Relaxed structures: Ga3AlP2Sb2

In Ga3AlP2Sb2, every Ga atom was replaced by B or In. Each began in the structure of Ga3AlP2Sb2, and the atoms and the lattice relaxed within its symmetry.

Ga3AlP2Sb2 (P3m1), relaxed in PBEsol (our DFT code):
{"group": "P3m1", "cell": {"a": 4.076, "c": 13.51}, "sites": [["Al", "1a", 0, 0, 0.2625], ["Ga", "1a", 0, 0, 0.7622], ["Ga", "1c", "2/3", "1/3", 0.4904], ["Ga", "1c", "2/3", "1/3", 0.9888], ["P", "1a", 0, 0, 0.4385], ["P", "1a", 0, 0, 0.937], ["Sb", "1c", "2/3", "1/3", 0.1842], ["Sb", "1c", "2/3", "1/3", 0.6862]]}

Ga3AlP2Sb2 (P3m1), relaxed in MS-PBEl (VASP):
{"group": "P3m1", "cell": {"a": 4.121, "c": 13.628}, "sites": [["Al", "1a", 0, 0, 0.2621], ["Ga", "1a", 0, 0, 0.7609], ["Ga", "1c", "2/3", "1/3", 0.491], ["Ga", "1c", "2/3", "1/3", 0.9906], ["P", "1a", 0, 0, 0.4374], ["P", "1a", 0, 0, 0.9364], ["Sb", "1c", "2/3", "1/3", 0.1851], ["Sb", "1c", "2/3", "1/3", 0.6863]]}

B3AlP2Sb2 (P3m1), unstable to distortion according to a learned potential, relaxed in PBEsol (our DFT code):
{"group": "P3m1", "cell": {"a": 3.271, "c": 14.332}, "sites": [["Al", "1a", 0, 0, 0.3179], ["B", "1a", 0, 0, 0.7661], ["B", "1c", "2/3", "1/3", 0.5329], ["B", "1c", "2/3", "1/3", 0.9434], ["P", "1a", 0, 0, 0.4904], ["P", "1a", 0, 0, 0.9005], ["Sb", "1c", "2/3", "1/3", 0.1052], ["Sb", "1c", "2/3", "1/3", 0.6934]]}

B3AlP2Sb2 (P3m1), unstable to distortion according to a learned potential, relaxed in r2SCAN (VASP):
{"group": "P3m1", "cell": {"a": 3.293, "c": 14.876}, "sites": [["Al", "1a", 0, 0, 0.3326], ["B", "1a", 0, 0, 0.7638], ["B", "1c", "2/3", "1/3", 0.5393], ["B", "1c", "2/3", "1/3", 0.9354], ["P", "1a", 0, 0, 0.4984], ["P", "1a", 0, 0, 0.8935], ["Sb", "1c", "2/3", "1/3", 0.0916], ["Sb", "1c", "2/3", "1/3", 0.6952]]}

B3AlP2Sb2 (P3m1), unstable to distortion according to a learned potential, relaxed in MS-PBEl (VASP):
{"group": "P3m1", "cell": {"a": 3.289, "c": 14.216}, "sites": [["Al", "1a", 0, 0, 0.3116], ["B", "1a", 0, 0, 0.7677], ["B", "1c", "2/3", "1/3", 0.5286], ["B", "1c", "2/3", "1/3", 0.9465], ["P", "1a", 0, 0, 0.4863], ["P", "1a", 0, 0, 0.9036], ["Sb", "1c", "2/3", "1/3", 0.1124], ["Sb", "1c", "2/3", "1/3", 0.693]]}

B3AlP2Sb2 (P3m1), unstable to distortion according to a learned potential, relaxed in HSE06 (our DFT code):
{"group": "P3m1", "cell": {"a": 3.282, "c": 14.613}, "sites": [["Al", "1a", 0, 0, 0.3273], ["B", "1a", 0, 0, 0.7635], ["B", "1c", "2/3", "1/3", 0.5381], ["B", "1c", "2/3", "1/3", 0.9381], ["P", "1a", 0, 0, 0.4962], ["P", "1a", 0, 0, 0.8956], ["Sb", "1c", "2/3", "1/3", 0.0959], ["Sb", "1c", "2/3", "1/3", 0.6951]]}

In3AlP2Sb2 (P3m1), relaxed in PBEsol (our DFT code):
{"group": "P3m1", "cell": {"a": 4.304, "c": 14.187}, "sites": [["Al", "1a", 0, 0, 0.2606], ["In", "1a", 0, 0, 0.7624], ["In", "1c", "2/3", "1/3", 0.4833], ["In", "1c", "2/3", "1/3", 0.9964], ["P", "1a", 0, 0, 0.4283], ["P", "1a", 0, 0, 0.9417], ["Sb", "1c", "2/3", "1/3", 0.1954], ["Sb", "1c", "2/3", "1/3", 0.6816]]}

In3AlP2Sb2 (P3m1), relaxed in r2SCAN (VASP):
{"group": "P3m1", "cell": {"a": 4.324, "c": 14.261}, "sites": [["Al", "1a", 0, 0, 0.2609], ["In", "1a", 0, 0, 0.762], ["In", "1c", "2/3", "1/3", 0.4837], ["In", "1c", "2/3", "1/3", 0.9967], ["P", "1a", 0, 0, 0.4277], ["P", "1a", 0, 0, 0.9412], ["Sb", "1c", "2/3", "1/3", 0.1957], ["Sb", "1c", "2/3", "1/3", 0.6818]]}

In3AlP2Sb2 (P3m1), relaxed in MS-PBEl (VASP):
{"group": "P3m1", "cell": {"a": 4.349, "c": 14.308}, "sites": [["Al", "1a", 0, 0, 0.261], ["In", "1a", 0, 0, 0.7614], ["In", "1c", "2/3", "1/3", 0.4838], ["In", "1c", "2/3", "1/3", 0.9966], ["P", "1a", 0, 0, 0.4281], ["P", "1a", 0, 0, 0.9411], ["Sb", "1c", "2/3", "1/3", 0.1957], ["Sb", "1c", "2/3", "1/3", 0.6821]]}

In3AlP2Sb2 (P3m1), relaxed in HSE06 (our DFT code):
{"group": "P3m1", "cell": {"a": 4.319, "c": 14.239}, "sites": [["Al", "1a", 0, 0, 0.2607], ["In", "1a", 0, 0, 0.7619], ["In", "1c", "2/3", "1/3", 0.4836], ["In", "1c", "2/3", "1/3", 0.9967], ["P", "1a", 0, 0, 0.428], ["P", "1a", 0, 0, 0.9413], ["Sb", "1c", "2/3", "1/3", 0.1958], ["Sb", "1c", "2/3", "1/3", 0.6818]]}

In3AlP2Sb2 (P3m1), held on the lattice of Ga3AlP2Sb2, relaxed in PBEsol (our DFT code):
{"group": "P3m1", "cell": {"a": 4.076, "c": 13.51}, "sites": [["Al", "1a", 0, 0, 0.2606], ["In", "1a", 0, 0, 0.7646], ["In", "1c", "2/3", "1/3", 0.4822], ["In", "1c", "2/3", "1/3", 0.9966], ["P", "1a", 0, 0, 0.429], ["P", "1a", 0, 0, 0.9437], ["Sb", "1c", "2/3", "1/3", 0.1942], ["Sb", "1c", "2/3", "1/3", 0.6789]]}

In3AlP2Sb2 (P3m1), held on the lattice of Ga3AlP2Sb2, relaxed in r2SCAN (VASP):
{"group": "P3m1", "cell": {"a": 4.092, "c": 13.557}, "sites": [["Al", "1a", 0, 0, 0.2608], ["In", "1a", 0, 0, 0.7642], ["In", "1c", "2/3", "1/3", 0.4827], ["In", "1c", "2/3", "1/3", 0.9967], ["P", "1a", 0, 0, 0.4285], ["P", "1a", 0, 0, 0.9432], ["Sb", "1c", "2/3", "1/3", 0.1944], ["Sb", "1c", "2/3", "1/3", 0.6793]]}

In3AlP2Sb2 (P3m1), held on the lattice of Ga3AlP2Sb2, relaxed in MS-PBEl (VASP):
{"group": "P3m1", "cell": {"a": 4.12, "c": 13.626}, "sites": [["Al", "1a", 0, 0, 0.2608], ["In", "1a", 0, 0, 0.7632], ["In", "1c", "2/3", "1/3", 0.4835], ["In", "1c", "2/3", "1/3", 0.9969], ["P", "1a", 0, 0, 0.4289], ["P", "1a", 0, 0, 0.9427], ["Sb", "1c", "2/3", "1/3", 0.1941], ["Sb", "1c", "2/3", "1/3", 0.6797]]}

In3AlP2Sb2 (P3m1), held on the lattice of Ga3AlP2Sb2, relaxed in HSE06 (our DFT code):
{"group": "P3m1", "cell": {"a": 4.094, "c": 13.554}, "sites": [["Al", "1a", 0, 0, 0.2605], ["In", "1a", 0, 0, 0.764], ["In", "1c", "2/3", "1/3", 0.4827], ["In", "1c", "2/3", "1/3", 0.9967], ["P", "1a", 0, 0, 0.4287], ["P", "1a", 0, 0, 0.9432], ["Sb", "1c", "2/3", "1/3", 0.1946], ["Sb", "1c", "2/3", "1/3", 0.6794]]}
